Relaxed structures from a DFT study of Na on Zr's site in HfZrO4 (Cmmm)

They can include metastable forms and reference structures, such as a clean host or a free molecule. Learned potentials proposed many of the starting structures, and made any amorphous part.

A periodic cell (Hf12NaO48Zr11, net moment 1 μB), relaxed in HSE06:
72
Lattice="6.855 -6.8707 0 -6.855 -6.8707 0 0 0 -9.7154" pbc="T T T"
O -1.371 -10.255 -9.69
O 1.32 -10.264 -9.708
Hf 3.422 -10.293 -9.675
O -4.72 -7.43 -9.654
Hf -0.012 -6.864 -9.711
Hf 6.683 -6.881 -9.677
O 2.116 -6.815 -9.712
O 4.722 -6.808 -9.705
O -4.322 -8.434 -8.919
O 0.043 -12.407 -8.117
Zr 0.016 -10.292 -8.086
O 3.425 -8.885 -8.078
O 0.04 -8.195 -8.085
Zr 3.361 -6.851 -8.053
O -0.008 -5.536 -8.078
O -3.462 -4.6 -8.102
O 3.421 -4.608 -8.108
Zr -0.012 -3.444 -8.092
O -0.086 -1.333 -8.085
Na -3.157 -6.676 -8.017
O -1.378 -10.267 -6.493
O 1.315 -10.295 -6.46
Hf -6.787 -6.866 -6.46
O 4.76 -6.785 -6.492
Hf -3.436 -3.463 -6.495
O -1.327 -3.44 -6.468
O 1.368 -3.394 -6.489
O -4.821 -6.913 -6.363
Hf -0.003 -6.872 -6.448
O 2.146 -6.806 -6.427
Hf 3.422 -3.642 -6.304
O -1.957 -6.933 -6.246
Zr -3.452 -6.883 -4.958
O -3.427 -9.038 -4.888
O -3.436 -4.765 -4.861
Zr -0.015 -3.421 -4.85
O -0.023 -12.398 -4.827
Zr -0.003 -10.296 -4.843
O 3.448 -8.994 -4.819
O 0.107 -8.217 -4.827
Zr 3.546 -6.97 -4.839
O 0.086 -5.511 -4.837
O 3.446 -4.814 -4.778
O -0.057 -1.323 -4.822
O -2.023 -6.89 -3.258
O 2.144 -6.869 -3.258
O -1.335 -10.297 -3.219
O 1.328 -10.341 -3.227
Hf -3.432 -10.235 -3.228
Hf -6.778 -6.857 -3.206
O -4.729 -6.901 -3.211
Hf 0.069 -6.858 -3.249
O 4.797 -6.863 -3.184
Hf -3.439 -3.492 -3.232
O -1.345 -3.475 -3.234
O 1.337 -3.393 -3.235
O -3.394 -8.987 -1.653
Zr -3.228 -6.864 -1.694
O 3.422 -4.769 -1.655
Zr 0.012 -10.281 -1.609
O 3.431 -8.976 -1.645
O 0.098 -8.206 -1.633
Zr 3.386 -6.934 -1.641
O 0.056 -5.53 -1.638
O -3.47 -4.786 -1.574
Zr -0.016 -3.445 -1.623
O -0.004 -1.327 -1.577
O 0.077 -12.418 -1.54
O -1.984 -6.899 -0.173
Hf 3.417 -3.532 -0.139
O 1.325 -3.522 -0.017
O -1.334 -3.415 -0.002

A periodic cell (Hf12NaO48Zr11, charge -1), relaxed in DD-RSH-CAM:
72
Lattice="6.855 -6.8707 0 -6.855 -6.8707 0 0 0 -9.7154" pbc="T T T"
O -1.373 -10.255 -9.696
O 1.304 -10.267 -9.706
Hf 3.414 -10.267 -9.676
O -4.697 -7.406 -9.682
Hf 0.014 -6.876 -9.714
O 4.782 -6.856 -9.704
O 2.151 -6.819 -9.707
Hf -0.049 -0.083 -9.683
O -4.071 -8.472 -8.94
O 0.044 -12.431 -8.121
Zr -0.007 -10.315 -8.096
O 3.425 -8.873 -8.072
O 0.026 -8.206 -8.089
Zr 3.423 -6.835 -8.067
O 0.006 -5.553 -8.075
O -3.46 -4.576 -8.105
O 3.424 -4.578 -8.104
Zr -0.008 -3.465 -8.105
O -0.05 -1.359 -8.064
Na -3.232 -6.693 -8.036
O -1.377 -10.269 -6.49
O 1.301 -10.303 -6.467
Hf -6.784 -6.874 -6.456
Hf -0.011 -6.886 -6.454
O 2.151 -6.816 -6.456
O 4.76 -6.8 -6.473
Hf -3.44 -3.456 -6.497
O -1.329 -3.451 -6.473
O 1.347 -3.409 -6.482
O -4.829 -6.892 -6.294
Hf 3.406 -3.587 -6.312
O -1.965 -6.911 -6.244
O -3.428 -9.028 -4.864
Zr -3.431 -6.87 -4.92
O -3.442 -4.744 -4.858
Zr -0.026 -3.436 -4.856
O -0.032 -12.4 -4.835
Zr -0.004 -10.308 -4.845
O 3.434 -8.984 -4.821
O 0.097 -8.224 -4.827
Zr 3.494 -6.96 -4.841
O 0.082 -5.529 -4.837
O 3.429 -4.802 -4.823
O -0.059 -1.335 -4.822
Hf -3.442 -10.281 -3.216
O -1.333 -10.329 -3.225
O 1.312 -10.341 -3.226
Hf -6.783 -6.865 -3.216
O -4.743 -6.87 -3.208
O -2.045 -6.874 -3.214
Hf 0.037 -6.873 -3.24
O 2.142 -6.863 -3.238
O 4.785 -6.828 -3.208
Hf -3.452 -3.478 -3.223
O -1.355 -3.491 -3.249
O 1.319 -3.41 -3.243
O -3.379 -8.977 -1.717
O 0.074 -5.546 -1.65
Zr -0.012 -10.3 -1.601
O 3.428 -8.955 -1.649
O 0.094 -8.223 -1.631
Zr -3.29 -6.864 -1.615
Zr 3.43 -6.887 -1.629
O -3.484 -4.754 -1.571
O 3.401 -4.737 -1.623
Zr -0.032 -3.47 -1.631
O -0.049 -1.351 -1.626
O 0.092 -12.441 -1.533
O -1.941 -6.821 -0.206
Hf 3.362 -3.406 -0.087
O 1.269 -3.563 -0.041
O -1.343 -3.413 0

A periodic cell (Hf12NaO48Zr11, charge -3), relaxed in DD-RSH-CAM:
72
Lattice="6.855 -6.8707 0 -6.855 -6.8707 0 0 0 -9.7154" pbc="T T T"
Hf -3.426 -10.282 -9.692
Hf -3.426 -3.462 -9.691
O -0.005 -12.408 -8.1
Zr 0.002 -10.307 -8.1
O -3.426 -9.12 -8.1
O 3.429 -8.945 -8.1
O 0.008 -8.206 -8.1
Na -3.432 -6.874 -8.098
Zr 3.429 -6.872 -8.1
O 0.007 -5.538 -8.1
O 3.43 -4.799 -8.1
O -3.424 -4.625 -8.1
Zr 0.001 -3.436 -8.1
O -0.004 -1.336 -8.1
Hf -3.426 -10.282 -6.507
O -1.317 -10.307 -6.477
O 1.32 -10.308 -6.477
Hf -6.816 -6.871 -6.472
Hf -0.036 -6.871 -6.472
O 2.109 -6.872 -6.476
O 4.749 -6.872 -6.475
Hf -3.426 -3.463 -6.508
O -1.317 -3.436 -6.477
O 1.32 -3.437 -6.477
O -4.866 -6.871 -6.277
O -1.986 -6.873 -6.275
Zr 0.002 -10.307 -4.859
O -3.427 -9.01 -4.856
Zr -3.426 -6.873 -4.914
Zr 3.429 -6.872 -4.864
O -3.426 -4.734 -4.856
Zr 0.002 -3.437 -4.859
O -0.059 -12.397 -4.844
O 3.429 -8.969 -4.845
O 0.063 -8.217 -4.843
O 0.062 -5.526 -4.843
O 3.43 -4.776 -4.845
O -0.059 -1.347 -4.843
O -1.326 -10.282 -3.242
O 1.329 -10.334 -3.242
Hf 3.43 -10.295 -3.242
Hf -6.831 -6.872 -3.242
O -4.788 -6.872 -3.242
O -2.064 -6.872 -3.242
Hf -0.022 -6.872 -3.241
O 2.102 -6.872 -3.242
O 4.756 -6.873 -3.242
O -1.326 -3.462 -3.242
O 1.329 -3.411 -3.242
Hf 3.429 -3.449 -3.242
O -0.059 -12.397 -1.64
Zr 0.002 -10.307 -1.625
O -3.427 -9.01 -1.629
O 3.428 -8.968 -1.64
O 0.063 -8.218 -1.641
Zr -3.426 -6.872 -1.569
Zr 3.429 -6.872 -1.62
O 0.062 -5.527 -1.641
O 3.429 -4.776 -1.64
O -3.425 -4.734 -1.628
Zr 0.002 -3.437 -1.625
O -0.058 -1.347 -1.641
O -4.866 -6.872 -0.208
O -1.985 -6.874 -0.21
O -1.317 -10.307 -0.007
O 1.321 -10.308 -0.007
Hf -6.816 -6.871 -0.012
Hf -0.036 -6.871 -0.011
O 2.109 -6.872 -0.009
O 4.749 -6.873 -0.009
O -1.317 -3.436 -0.007
O 1.321 -3.437 -0.007

A periodic cell (Hf12NaO48Zr11, charge -2, net moment 1 μB), relaxed in DD-RSH-CAM:
72
Lattice="6.855 -6.8707 0 -6.855 -6.8707 0 0 0 -9.7154" pbc="T T T"
Hf -3.428 -10.289 -9.686
Hf 0.167 -6.872 -9.712
Hf -3.428 -3.455 -9.686
O -0.014 -12.411 -8.1
Zr -0.001 -10.315 -8.097
O -3.414 -9.113 -8.106
O 3.437 -8.942 -8.098
O 0.021 -8.199 -8.119
Na -3.497 -6.875 -8.089
Zr 3.508 -6.873 -8.068
O 0.015 -5.545 -8.122
O 3.44 -4.804 -8.099
O -3.409 -4.633 -8.108
Zr -0.002 -3.428 -8.097
O -0.013 -1.333 -8.1
Hf -3.419 -10.274 -6.511
O -1.312 -10.303 -6.472
O 1.325 -10.306 -6.481
Hf -6.815 -6.871 -6.469
Hf -0.037 -6.872 -6.474
O 2.109 -6.87 -6.496
Hf -3.419 -3.473 -6.511
O -1.311 -3.441 -6.471
O 1.325 -3.442 -6.481
O 4.749 -6.872 -6.445
O -4.871 -6.87 -6.284
O -1.987 -6.872 -6.317
Zr -3.406 -6.873 -4.967
Zr 0.014 -10.304 -4.858
O -3.429 -9.003 -4.857
Zr 3.368 -6.873 -4.865
O -3.428 -4.741 -4.856
Zr 0.014 -3.44 -4.858
O -0.06 -12.397 -4.843
O 3.419 -8.971 -4.839
O 0.06 -8.207 -4.839
O 0.059 -5.537 -4.837
O 3.42 -4.774 -4.837
O -0.06 -1.347 -4.844
O -4.814 -6.873 -3.271
O 4.742 -6.873 -3.261
Hf 6.822 -6.873 -3.256
O -1.323 -10.276 -3.245
O 1.335 -10.334 -3.227
Hf 3.436 -10.295 -3.25
O -2.097 -6.872 -3.245
Hf -0.055 -6.872 -3.231
O 2.086 -6.873 -3.216
O -1.323 -3.467 -3.244
O 1.335 -3.409 -3.227
Hf 3.435 -3.448 -3.249
Zr -3.575 -6.872 -1.688
O -0.066 -12.401 -1.646
Zr -0.009 -10.316 -1.622
O -3.396 -8.976 -1.611
O 3.436 -8.97 -1.641
O 0.027 -8.203 -1.601
Zr 3.474 -6.872 -1.642
O 0.03 -5.541 -1.603
O -3.395 -4.767 -1.612
O 3.436 -4.774 -1.642
Zr -0.009 -3.429 -1.622
O -0.063 -1.342 -1.645
O -4.868 -6.868 -0.214
O -1.997 -6.879 -0.151
O -1.318 -10.315 -0.003
O 1.322 -10.302 -0.011
Hf -6.821 -6.872 -0.007
O 2.159 -6.873 -0.004
O 4.765 -6.873 -0.014
O -1.318 -3.427 -0.005
O 1.322 -3.443 -0.011

A periodic cell (Hf12NaO48Zr11, charge +1), relaxed in DD-RSH-CAM:
72
Lattice="6.855 -6.8707 0 -6.855 -6.8707 0 0 0 -9.7154" pbc="T T T"
O -1.271 -10.28 -9.702
O 1.362 -10.251 -9.702
Hf -0.022 -6.851 -9.704
Hf 6.692 -6.878 -9.681
O 2.12 -6.84 -9.713
O 4.718 -6.776 -9.702
Hf -3.412 -3.453 -9.671
O -1.273 -3.433 -9.707
O 1.481 -3.018 -9.632
O -4.612 -8.791 -9.112
O 0.071 -12.402 -8.125
Zr 0.086 -10.28 -8.07
O 3.456 -8.912 -8.07
O 0.041 -8.18 -8.075
Zr 3.36 -6.889 -8.058
Na -3.31 -6.739 -8.059
O 0.038 -5.487 -8.099
O -3.419 -4.607 -8.085
O 3.396 -4.59 -8.136
O -0.132 -1.324 -8.066
Zr -0.143 -3.419 -7.98
O -1.367 -10.277 -6.515
Hf -6.804 -6.843 -6.455
O 4.741 -6.766 -6.485
Hf -3.457 -3.478 -6.472
O 1.358 -3.382 -6.493
O 1.318 -10.287 -6.437
Hf -0.021 -6.848 -6.442
O 2.136 -6.816 -6.44
O -1.329 -3.431 -6.408
O -4.832 -6.943 -6.339
O -1.981 -6.906 -6.285
Hf 3.43 -3.658 -6.316
Zr -3.442 -6.894 -4.959
O -3.407 -9.063 -4.893
O -3.439 -4.777 -4.853
O -0.024 -12.376 -4.832
Zr -0.047 -10.276 -4.843
O 3.45 -9.007 -4.812
O 0.078 -8.189 -4.818
Zr 3.516 -6.977 -4.839
O 0.087 -5.486 -4.826
O 3.426 -4.813 -4.785
Zr 0.072 -3.39 -4.845
O -0.063 -1.312 -4.82
O 1.341 -10.325 -3.254
Hf -3.413 -10.251 -3.237
O -1.31 -10.309 -3.2
O -4.735 -6.931 -3.206
O -2.034 -6.883 -3.222
O 2.137 -6.886 -3.242
Hf -6.792 -6.832 -3.219
Hf 0.06 -6.826 -3.235
O 4.776 -6.845 -3.201
Hf -3.45 -3.51 -3.239
O -1.326 -3.477 -3.243
O 1.337 -3.358 -3.198
Zr -3.258 -6.906 -1.674
O 3.422 -4.798 -1.664
Zr -0.114 -3.379 -1.699
Zr 0.1 -10.263 -1.63
O -3.306 -9.038 -1.636
O 3.47 -9.01 -1.641
O 0.105 -8.186 -1.631
Zr 3.394 -6.972 -1.64
O 0.108 -5.463 -1.59
O -3.46 -4.799 -1.57
O -0.124 -1.313 -1.614
O 0.114 -12.413 -1.532
Hf -3.217 -10.477 -0.169
O -2.004 -6.915 -0.161
O -4.83 -7.584 -0.006

A periodic cell (Hf12NaO48Zr11, net moment 1 μB), relaxed in DD-RSH-CAM:
72
Lattice="6.855 -6.8707 0 -6.855 -6.8707 0 0 0 -9.7154" pbc="T T T"
O -1.367 -10.258 -9.694
O 1.316 -10.27 -9.707
Hf 3.424 -10.287 -9.678
O -4.715 -7.406 -9.667
Hf -0.012 -6.867 -9.711
Hf 6.678 -6.89 -9.678
O 2.121 -6.818 -9.711
O 4.718 -6.817 -9.704
O -4.319 -8.396 -8.942
O 0.032 -12.415 -8.117
Zr 0.014 -10.295 -8.086
O 3.423 -8.885 -8.077
O 0.033 -8.196 -8.085
Zr 3.365 -6.859 -8.055
O -0.003 -5.542 -8.079
O -3.454 -4.586 -8.102
O 3.423 -4.596 -8.106
Zr -0.016 -3.451 -8.091
O -0.075 -1.333 -8.083
Na -3.154 -6.651 -8.017
O -1.374 -10.277 -6.489
O 1.309 -10.298 -6.462
Hf -6.788 -6.868 -6.456
O 4.755 -6.79 -6.486
Hf -3.435 -3.459 -6.491
O -1.319 -3.435 -6.465
O 1.363 -3.401 -6.49
Hf -0.01 -6.875 -6.446
O 2.145 -6.806 -6.436
O -4.822 -6.903 -6.348
Hf 3.42 -3.645 -6.297
O -1.964 -6.925 -6.247
Zr -3.449 -6.878 -4.958
O -3.429 -9.042 -4.887
O -3.437 -4.757 -4.859
O -0.027 -12.401 -4.824
Zr 0.001 -10.299 -4.842
O 3.446 -8.994 -4.819
O 0.106 -8.217 -4.827
Zr 3.532 -6.969 -4.838
O 0.086 -5.517 -4.835
O 3.444 -4.817 -4.78
Zr -0.009 -3.426 -4.848
O -0.053 -1.325 -4.822
O -2.028 -6.892 -3.253
O 2.145 -6.875 -3.251
O -1.329 -10.298 -3.22
O 1.325 -10.345 -3.226
Hf -3.431 -10.243 -3.236
Hf -6.779 -6.863 -3.208
O -4.727 -6.896 -3.21
Hf 0.065 -6.861 -3.249
O 4.789 -6.867 -3.189
Hf -3.436 -3.49 -3.232
O -1.336 -3.475 -3.233
O 1.333 -3.392 -3.231
O -3.389 -8.995 -1.658
Zr -3.224 -6.863 -1.694
O 3.426 -4.769 -1.654
Zr 0.017 -10.282 -1.609
O 3.428 -8.978 -1.645
O 0.096 -8.208 -1.632
Zr 3.389 -6.938 -1.641
O 0.061 -5.534 -1.638
O -3.465 -4.78 -1.574
Zr -0.013 -3.45 -1.619
O -0.011 -1.329 -1.581
O 0.074 -12.426 -1.54
O -1.986 -6.894 -0.18
Hf 3.416 -3.537 -0.144
O 1.326 -3.509 -0.013
O -1.329 -3.416 -0.002
